Relaxed structures: HfNi2Al

One point defect at a time was put into HfNi2Al: Al vacancy; Al-on-Ni antisite. The perfect cell has 32 atoms. Its lattice was held, and the atoms relaxed.

HfNi2Al (Fm-3m), relaxed in LDA (our DFT code):
{"group": "Fm-3m", "cell": {"a": 5.962}, "sites": [["Al", "4b", 0, 0, 0.5], ["Hf", "4a", 0, 0, 0], ["Ni", "8c", 0.25, 0.25, 0.25]]}

A neutral Al vacancy in HfNi2Al (Fm-3m), 32-atom cell, relaxed in r2SCAN (our DFT code):
{"group": "Fm-3m", "cell": {"a": 12.084}, "sites": [["Al", "4a", 0, 0, 0], ["Al", "24d", 0, 0.25, 0.25], ["Hf", "8c", 0.25, 0.25, 0.25], ["Hf", "24e", 0, 0, 0.2563], ["Ni", "32f", 0.123, 0.123, 0.123], ["Ni", "32f", 0.1293, 0.1293, 0.3707]]}

A neutral Al vacancy in HfNi2Al (Fm-3m), 32-atom cell, relaxed in PBEsol (VASP):
{"group": "Fm-3m", "cell": {"a": 12.031}, "sites": [["Al", "4a", 0, 0, 0], ["Al", "24d", 0, 0.25, 0.25], ["Hf", "8c", 0.25, 0.25, 0.25], ["Hf", "24e", 0, 0, 0.2564], ["Ni", "32f", 0.123, 0.123, 0.123], ["Ni", "32f", 0.129, 0.129, 0.371]]}

A neutral Al vacancy in HfNi2Al (Fm-3m), 32-atom cell, relaxed in LDA (our DFT code):
{"group": "Fm-3m", "cell": {"a": 11.924}, "sites": [["Al", "4a", 0, 0, 0], ["Al", "24d", 0, 0.25, 0.25], ["Hf", "8c", 0.25, 0.25, 0.25], ["Hf", "24e", 0, 0, 0.2568], ["Ni", "32f", 0.1228, 0.1228, 0.1228], ["Ni", "32f", 0.1293, 0.1293, 0.3707]]}

A neutral Al-on-Ni antisite in HfNi2Al (Fm-3m), 32-atom cell, relaxed in r2SCAN (our DFT code):
{"group": "F-43m", "cell": {"a": 12.084}, "sites": [["Al", "4a", 0, 0, 0], ["Al", "16e", 0.1238, 0.1238, 0.3762], ["Al", "16e", 0.1281, 0.1281, 0.8719], ["Hf", "16e", 0.124, 0.124, 0.624], ["Hf", "16e", 0.1294, 0.1294, 0.1294], ["Ni", "4b", 0, 0, 0.5], ["Ni", "4c", 0.25, 0.25, 0.25], ["Ni", "4d", 0.25, 0.25, 0.75], ["Ni", "24f", 0, 0, 0.2432], ["Ni", "24g", 0.0026, 0.25, 0.75]]}

A neutral Al-on-Ni antisite in HfNi2Al (Fm-3m), 32-atom cell, relaxed in PBEsol (VASP):
{"group": "F-43m", "cell": {"a": 12.031}, "sites": [["Al", "4a", 0, 0, 0], ["Al", "16e", 0.1238, 0.1238, 0.3762], ["Al", "16e", 0.1283, 0.1283, 0.8717], ["Hf", "16e", 0.124, 0.124, 0.624], ["Hf", "16e", 0.1294, 0.1294, 0.1294], ["Ni", "4b", 0, 0, 0.5], ["Ni", "4c", 0.25, 0.25, 0.25], ["Ni", "4d", 0.25, 0.25, 0.75], ["Ni", "24f", 0, 0, 0.2436], ["Ni", "24g", 0.0025, 0.25, 0.75]]}

A neutral Al-on-Ni antisite in HfNi2Al (Fm-3m), 32-atom cell, relaxed in LDA (our DFT code):
{"group": "F-43m", "cell": {"a": 11.924}, "sites": [["Al", "4a", 0, 0, 0], ["Al", "16e", 0.1238, 0.1238, 0.3762], ["Al", "16e", 0.1285, 0.1285, 0.8715], ["Hf", "16e", 0.1239, 0.1239, 0.6239], ["Hf", "16e", 0.1293, 0.1293, 0.1293], ["Ni", "4b", 0, 0, 0.5], ["Ni", "4c", 0.25, 0.25, 0.25], ["Ni", "4d", 0.25, 0.25, 0.75], ["Ni", "24f", 0, 0, 0.2434], ["Ni", "24g", 0.0026, 0.25, 0.75]]}
